Hexagonal Pt2SbAs from first principles

The starting structure is that of CrSb (P6_3/mmc), with half of the Sb replaced by As and Cr replaced by Pt in one ordered arrangement.

We optimised the atoms and lattice with plane-wave PBEsol in VASP, keeping the symmetry. For comparison we relaxed it with the machine-learned potential SevenNet-0.

Computing times, on virtual CPUs of a shared server
Method | k-points | One run
PBEsol (VASP) | 11×11×7 | 32 s on 1 CPU
r2SCAN (VASP) | 11×11×7 | 2.3 min on 1 CPU
SevenNet-0 | n/a | under 1 s on 1 CPU
One run is the wall time to compute the 4-atom cell from scratch, at fixed geometry with those k-points, plus any analysis of its bands, orbitals and charges, which differs between methods.

A machine-learned potential finds that this structure, once disturbed, distorts and gains at least 10 meV per atom. The density of states is a broadened average over interpolated bands, and can be 20% or more from the value at the Fermi level itself. PBEsol: This metal's shear constants change too much with the k-mesh or smearing to give. The Fermi velocity is from interpolated bands, which at times puts it 10 to 20% too low. A review of the runs doubts the density of states, as the average over energy may be far from the value at the Fermi level itself, and can even change the other way.

Property | Method and value
Formation energy (eV/atom) | PBEsol gives −0.317, SevenNet-0 gives −0.349
Volume per atom (Å³) | PBEsol gives 19.15, SevenNet-0 gives 19.89
Density of states at E_F (states/eV per atom) | PBEsol gives 0.48
Highest phonon at Γ (cm⁻¹) | PBEsol gives 192, SevenNet-0 gives 141
Mean Fermi velocity (10⁵ m/s) | PBEsol gives 6.9

It has no band gap in PBEsol.

At 0 K, SevenNet-0 finds it unstable, with imaginary vibration at the zone centre (down to 76i cm⁻¹).

The crystal is hexagonal (P-6m2). Its primitive cell in JSON:
{"lattice_angstrom": [[-2.0166, 3.4929, 0.0], [-2.0166, -3.4929, 0.0], [0.0, 0.0, 5.4376]], "species": ["As", "Sb", "Pt", "Pt"], "fractional": [[0.3333, 0.6667, 0.5], [0.6667, 0.3333, 0.0], [0.0, 0.0, 0.7444], [0.0, 0.0, 0.2556]]}